Monoclinic Cd4AsP7 from first principles

Cd4AsP7 was built from CdAs2 (I4122) by replacing 87.5% of the As by P in an ordered pattern.

How was it computed?
The geometry is from r2SCAN (VASP, 450 eV cutoff) under symmetry constraints. Single-point runs followed with the hybrid HSE06 (VASP).

Computing times, on virtual CPUs of a shared AMD EPYC server
Method | k-points | One run
r2SCAN (VASP) | 5×3×3 | not given
GLLB-SC (GPAW) | 5×3×3 | 4.2 min on 2 CPUs
HSE06 (VASP) | 3×2×2 | not given
r2SCANh (VASP) | 3×2×2 | not given
One run is the wall time to compute the 12-atom cell from scratch, at fixed geometry with those k-points, plus any analysis of its bands, orbitals and charges, which differs between methods.

The formation energy's elemental references include orthorhombic P. The thermal expansion is from quasi-harmonic theory to first order, for the perfect crystal. Against 74 measured crystals, r2SCAN's mean coefficient was typically 10% off, and one time in ten 30% or more. PBEsol's was no worse, at 9% and 21%. The phonons were computed in supercells, with k-meshes of their own. The learned potential's expansion is only a rough guide: typically 10% off PBEsol's, and at times a third or more.

What does the calculation predict?
Property | Method and value
Band gap (eV) | r2SCAN gives 0.95, HSE06 gives 1.34
Formation energy (eV/atom) | r2SCAN gives −0.165
Volume per atom (Å³) | r2SCAN gives 22.78
Mean linear thermal expansion coefficient at 300 K (10⁻⁶/K) | r2SCAN gives 8.24

In r2SCAN the conduction edge is mainly Cd s and P s. MN12-L in the program VASP has no result, as it failed a test of convergence.

What is known of its stability?
At 0 K, r2SCAN finds no imaginary vibration at the zone centre. Its r2SCAN energy of mixing from CdAs2 and CdP2 in the I4122 structure is +7 meV/atom.

Where are the atoms?
The crystal is monoclinic (P2). Its primitive cell in POSCAR format:
Cd4AsP7
1.0
0.0095 0 -4.5077
0 7.7134 0
7.8622 0 -0.0159
P As Cd
7 1 4
Direct
0.8689 0.2462 0.4242
0.3743 0.7509 0.9199
0.625 0.9248 0.75
0.3811 0.2462 0.0758
0.8757 0.7509 0.5801
0.625 0.0754 0.25
0.125 0.5781 0.75
0.125 0.4396 0.25
0.9978 0.9989 0.0008
0.5066 0.495 0.5109
0.7434 0.495 0.9891
0.2522 0.9989 0.4992